Computed properties of InGa3Te2Se2 (P3m1)

The starting structure is that of GaSe (P6_3/mmc), with 1/2 of the Se replaced by Te and 1/4 of the Ga replaced by In in one ordered arrangement.

How was it computed?
The geometry is from PBE+D3(BJ) (GPAW, 550 eV cutoff) under symmetry constraints. Single-point runs followed with the hybrid HSE06@PBE (GPAW) and r2SCAN+D4 (VASP). Values from the machine-learned potential SevenNet-0+D3(BJ) follow a separate relaxation.

Computing times, on virtual CPUs of a shared server
Method | k-points | One run
PBE+D3(BJ) (GPAW) | 7×7×2 | 60 s on 2 CPUs
r2SCAN+D4 (VASP) | 7×7×2 | not given
HSE06@PBE (GPAW) | 4×4×1 | 48 s on 2 CPUs
SevenNet-0+D3(BJ) | n/a | under 1 s on 1 CPU
One run is the wall time to compute the 8-atom cell from scratch, at fixed geometry with those k-points, plus any analysis of its bands, orbitals and charges, which differs between methods.

Spin-orbit coupling is left out of the properties listed below, though the crystal holds Te.

What does the calculation predict?
Property | Method and value
Band gap (eV) | PBE+D3(BJ) gives 0.37, HSE06@PBE gives 0.86, r2SCAN+D4 gives 0.72
Formation energy (eV/atom) | PBE+D3(BJ) gives −0.402, SevenNet-0+D3(BJ) gives −0.408
Volume per atom (Å³) | PBE+D3(BJ) gives 28.46, SevenNet-0+D3(BJ) gives 28.28
Bulk modulus (GPa) | PBE+D3(BJ) gives 28, SevenNet-0+D3(BJ) gives 25
Harmonic-mean electron mass (m_e) | PBE+D3(BJ) gives 0.087
Harmonic-mean hole mass (m_e) | PBE+D3(BJ) gives 0.15, r2SCAN+D4 gives 0.21

In PBE+D3(BJ) the valence edge is mainly Se p and Te p.

What is known of its stability?
At 0 K, PBE+D3(BJ) finds no imaginary vibration at the zone centre.

Where are the atoms?
The crystal is trigonal (P3m1). Its primitive cell in fractional coordinates:
a, b, c = 3.992, 3.992, 16.498 Å; α, β, γ = 90°, 90°, 120°
Ga 0.6667 0.3333 0.1714
Ga 0 0 0.83
Ga 0.6667 0.3333 0.32
Se 0.6667 0.3333 0.5921
Se 0 0 0.1053
In 0 0 0.6717
Te 0 0 0.3995
Te 0.6667 0.3333 0.91